Relaxed structures: HfZr6In

The amount of Ta in HfZr6In was varied, by putting it in place of one Zr atom (site 1 of 2) in cells of 24, 16 and 8 atoms. In each cell the atoms and the lattice relaxed.

HfZr6In (P-6m2), relaxed in r2SCAN-L (VASP):
{"group": "P-6m2", "cell": {"a": 6.404, "c": 5.171}, "sites": [["Hf", "1e", "2/3", "1/3", 0], ["In", "1b", 0, 0, 0.5], ["Zr", "3j", 0.1648, 0.3297, 0], ["Zr", "3k", 0.5024, 0.0048, 0.5]]}

Ta substituting for Zr (site 1 of 2) in HfZr6In (P-6m2), 5.56% Ta, relaxed in r2SCAN (VASP):
24
Lattice="6.3748 0.0055 5.146 -3.1827 5.5235 5.146 -3.1902 -5.5255 5.1435" pbc="T T T"
Zr -0.051 -1.821 2.595
Zr -1.588 0.918 2.573
Hf -3.163 -5.482 5.143
Ta -1.57 -2.777 5.144
Zr -3.134 -0.071 5.148
Hf -0.024 -0.044 5.146
Zr 3.204 -0.016 5.143
Zr -1.566 2.758 5.148
Zr 1.565 -2.75 5.154
Zr 1.581 2.776 5.161
Zr -1.638 -4.57 7.693
In -3.188 -1.832 7.718
Zr -0.047 -1.832 7.696
In 3.178 -1.842 7.717
Zr -1.55 0.922 7.731
Zr 1.568 0.886 7.715
In -0.017 3.697 7.719
Zr 1.68 -2.769 10.287
Zr -3.208 0.019 10.281
Hf 0.014 -0.005 10.29
Zr 1.58 2.773 10.276
Zr -1.571 0.886 12.85
Zr 0.02 -1.796 12.866
Zr 1.565 0.961 12.885

Ta substituting for Zr (site 1 of 2) in HfZr6In (P-6m2), 5.56% Ta, relaxed in PBEsol (Quantum ESPRESSO):
24
Lattice="6.2729 0.0059 5.1029 -3.1314 5.4354 5.1029 -3.1407 -5.4399 5.102" pbc="T T T"
Zr -0.046 -1.798 2.576
Zr -1.567 0.905 2.551
Hf -3.115 -5.402 5.103
Ta -1.549 -2.732 5.102
Zr 1.541 -2.714 5.11
Zr -3.087 -0.07 5.103
Hf -0.02 -0.041 5.102
Zr 3.148 -0.011 5.104
Zr -1.547 2.715 5.102
Zr 1.558 2.725 5.112
Zr -1.606 -4.5 7.629
Zr -0.04 -1.807 7.631
In -3.139 -1.804 7.653
In 3.125 -1.814 7.654
Zr -1.534 0.909 7.663
Zr 1.546 0.882 7.654
In -0.016 3.637 7.654
Zr 1.649 -2.726 10.205
Zr -3.151 0.018 10.198
Hf 0.01 -0.005 10.205
Zr 1.561 2.73 10.196
Zr -1.553 0.876 12.748
Zr 0.01 -1.778 12.756
Zr 1.546 0.94 12.779

Ta substituting for Zr (site 1 of 2) in HfZr6In (P-6m2), 5.56% Ta, relaxed in r2SCAN-L (VASP):
24
Lattice="6.3748 0.0043 5.1584 -3.1837 5.5229 5.1584 -3.1895 -5.5244 5.1564" pbc="T T T"
Zr -0.047 -1.825 2.602
Zr -1.589 0.918 2.579
Hf -3.164 -5.484 5.155
Ta -1.571 -2.775 5.157
Zr 1.565 -2.754 5.165
Zr -3.139 -0.065 5.159
Hf -0.021 -0.042 5.159
Zr 3.199 -0.013 5.158
Zr -1.572 2.76 5.159
Zr 1.582 2.771 5.17
Zr -1.632 -4.57 7.712
In -3.187 -1.831 7.736
Zr -0.042 -1.836 7.715
In 3.178 -1.844 7.737
Zr -1.555 0.923 7.746
Zr 1.573 0.891 7.735
In -0.017 3.695 7.737
Zr 1.673 -2.768 10.314
Zr -3.205 0.021 10.307
Hf 0.013 -0.005 10.315
Zr 1.583 2.773 10.304
Zr 0.017 -1.804 12.896
Zr -1.575 0.888 12.885
Zr 1.571 0.958 12.916

Ta substituting for Zr (site 1 of 2) in HfZr6In (P-6m2), 8.33% Ta, relaxed in r2SCAN (VASP):
16
Lattice="6.3558 0.013 0 -3.1667 5.5108 0 0 0 10.2685" pbc="T T T"
Zr -1.518 2.72 0
Ta 1.636 2.738 0
Hf -3.16 5.507 0
Zr 0.074 5.478 0
Zr 1.553 0.95 2.519
In -0.01 3.688 2.55
Zr 3.143 3.704 2.519
Zr 4.782 0.922 2.577
Zr -1.569 2.772 5.134
Zr 1.571 2.776 5.134
Hf -3.156 5.505 5.134
Zr 0.004 5.496 5.134
Zr 1.553 0.95 7.75
Zr 4.782 0.922 7.691
In -0.01 3.688 7.719
Zr 3.143 3.704 7.75

Ta substituting for Zr (site 1 of 2) in HfZr6In (P-6m2), 8.33% Ta, relaxed in PBEsol (Quantum ESPRESSO):
16
Lattice="6.2557 0.0181 0 -3.1122 5.4267 0 0 0 10.1876" pbc="T T T"
Zr -1.484 2.678 0
Ta 1.624 2.692 0
Hf -3.096 5.417 0
Zr 0.083 5.391 0
Zr 1.528 0.94 2.5
In -0.01 3.636 2.533
Zr 3.093 3.651 2.5
Zr 4.696 0.919 2.556
Zr -1.543 2.725 5.094
Zr 1.555 2.732 5.094
Hf -3.107 5.424 5.094
Zr 0.012 5.419 5.094
Zr 4.696 0.919 7.632
Zr 1.528 0.94 7.688
In -0.01 3.636 7.655
Zr 3.093 3.651 7.688

Ta substituting for Zr (site 1 of 2) in HfZr6In (P-6m2), 8.33% Ta, relaxed in r2SCAN-L (VASP):
16
Lattice="6.3561 0.0117 0 -3.1679 5.5104 0 0 0 10.2964" pbc="T T T"
Zr -1.525 2.724 0
Ta 1.636 2.737 0
Hf -3.159 5.505 0
Zr 0.067 5.481 0
Zr 1.557 0.948 2.528
Zr 3.145 3.699 2.528
Zr 4.779 0.922 2.583
In -0.008 3.686 2.555
Zr -1.574 2.77 5.148
Zr 1.573 2.773 5.148
Hf -3.16 5.506 5.148
Zr 0.002 5.5 5.148
Zr 4.779 0.922 7.714
In -0.008 3.686 7.741
Zr 1.557 0.948 7.769
Zr 3.145 3.699 7.769

Ta substituting for Zr (site 1 of 2) in HfZr6In (P-6m2), 16.7% Ta, relaxed in r2SCAN (VASP):
8
Lattice="0 0 5.1066 6.3048 0.0379 0 -3.1195 5.4791 0" pbc="T T T"
Zr -1.494 2.707 0
Ta 1.639 2.732 0
Hf -3.099 5.467 0
Zr 0.094 5.457 0
Zr 1.524 0.992 2.553
Zr 4.722 0.952 2.553
In -0.017 3.688 2.553
Zr 3.089 3.701 2.553

Ta substituting for Zr (site 1 of 2) in HfZr6In (P-6m2), 16.7% Ta, relaxed in PBEsol (Quantum ESPRESSO):
8
Lattice="0 0 5.0649 6.2079 0.049 0 -3.0616 5.4007 0" pbc="T T T"
Zr -1.454 2.664 0
Ta 1.638 2.687 0
Hf -3.035 5.385 0
Zr 0.112 5.377 0
Zr 1.494 0.985 2.532
Zr 4.629 0.961 2.532
In -0.018 3.643 2.532
Zr 3.04 3.664 2.532

Ta substituting for Zr (site 1 of 2) in HfZr6In (P-6m2), 16.7% Ta, relaxed in r2SCAN-L (VASP):
8
Lattice="0 0 5.1213 6.3076 0.0368 0 -3.1219 5.4809 0" pbc="T T T"
Zr -1.5 2.711 0
Ta 1.642 2.731 0
Hf -3.101 5.469 0
Zr 0.088 5.461 0
Zr 1.529 0.989 2.561
Zr 4.721 0.953 2.561
In -0.015 3.687 2.561
Zr 3.094 3.699 2.561
